Magnetic moments of CuCrPbO4 (C2/m)

The starting structure is that of LiSnVO4 (Imma), with V replaced by Cr, Li replaced by Cu, and Sn replaced by Pb.

Method
VASP relaxed the atoms and the lattice in PBE+U, with PBE PAW potentials (O, Cr_pv, Cu, Pb_d), a 520 eV cutoff, Gaussian smearing of 0.05 eV, U = 3.7 eV on Cr d and 4×4×2 k-points along the computed cell's own vectors. r2SCAN was run once at that geometry, with no U, from the same starting spins. Its potential for Cr has the 3p shell in the core. The spins are collinear and spin–orbit coupling is left out, so no moment has an orbital part. An atom's moment is the part within a sphere round it, so the atoms' moments needn't add up to the cell's. In a test, such moments on V to Ni lay typically 0.2 to 0.4 μB from measured ordered moments. In a test, a search of spin orders like the one below ended with antiparallel spins for three in four known antiferromagnets, and with parallel ones for seven in eight ferromagnets.

Computing times, on virtual CPUs of a shared Intel Xeon server
Method | k-points | Work | Runs | Total CPU time
PBE+U (VASP) | 4×4×2 | 1 cell of 28 atoms, relaxed | 22 | 16 h
r2SCAN (VASP) | 4×4×2 | 1 cell of 28 atoms, fixed geometry | 1 | 2.9 h
A total includes any relaxation, mostly from another method's geometry, and further runs for band edges, spin states, other properties or references, whose cells and meshes can differ.

A machine-learned potential finds that the relaxed structure, once disturbed, distorts and gains about 29 meV per atom or more. In a metal, r2SCAN tends to overstate moments. The PBE+U formation energy is against the pure elements, each relaxed by the same method but with no U on Cr. It includes the fitted corrections of Wang et al. (2021) that the Materials Project uses: −0.687 eV for each O and −1.999 eV for each Cr. In a test on known compounds, such values lay typically 0.05 eV per atom from measured enthalpies, and over 0.18 in one case of ten. It doesn't show whether the crystal is stable against other compounds.

Structure
The crystal is monoclinic (C2/m). Its 28-atom cell in POSCAR format:
CuCrPbO4
1.0
6.1417 0 0
-3.0709 3.3505 4.4125
0 -7.4244 9.3571
O Cr Cu Pb
16 4 4 4
Direct
0.3849 0.2653 0.891
0.8804 0.2653 0.891
0.1196 0.7347 0.109
0.6151 0.7347 0.109
0.65 0.3 0.0863
0.8505 0.701 0.9043
0.35 0.7 0.9137
0.1495 0.299 0.0957
0.8849 0.2653 0.391
0.3804 0.2653 0.391
0.6196 0.7347 0.609
0.1151 0.7347 0.609
0.15 0.3 0.5863
0.3505 0.701 0.4043
0.85 0.7 0.4137
0.6495 0.299 0.5957
0 0.5 0
0.5 0.5 0
0.5 0.5 0.5
0 0.5 0.5
0.5293 0.0586 0.3824
0.4707 0.9414 0.6176
0.0293 0.0586 0.8824
0.9707 0.9414 0.1176
0.5 0 0
0.25 0.5 0.25
0 0 0.5
0.75 0.5 0.75

Spin moments in μB, in the same order of atoms:
PBE+U: −0.06 −0.06 −0.06 −0.06 −0.04 −0.07 −0.04 −0.07 0.06 0.06 0.06 0.06 0.04 0.07 0.04 0.07 2.93 2.93 −2.93 −2.93 0.25 0.25 −0.25 −0.25 0.04 0.00 −0.04 0.00
r2SCAN: −0.06 −0.06 −0.06 −0.06 −0.02 −0.06 −0.02 −0.06 0.06 0.06 0.06 0.06 0.02 0.06 0.02 0.06 2.81 2.81 −2.81 −2.81 0.33 0.33 −0.33 −0.33 0.06 0.00 −0.06 0.00

Results
Net spin moment of the 28-atom cell: PBE+U gives 0.00 μB, r2SCAN gives 0.00 μB
Formation energy: PBE+U gives −1.506 eV/atom
Volume: PBE+U gives 14.06 Å³ per atom

In PBE+U the state given has antiparallel spins that cancel, and no gap or one of under 0.1 eV. Its spins started with sizes of 4 μB on Cr. The cell was doubled to hold this order. The crystal was first relaxed from a start with parallel spins, and two other patterns of signs were then tried at that geometry. The lower lay 5 meV per atom of Cr below the first state, so it was relaxed in its turn and is the one given. The first had parallel spins, with a net moment of 11.69 μB for this cell. So small a difference leaves the true order open. The relaxation kept the symmetry of the atoms and their starting spins. Any distortions of under 0.02 Å were then averaged out. The crystal started in the space group Imma and ended in C2/m. That change may belong to this one state at 0 K, and need not be seen in a sample.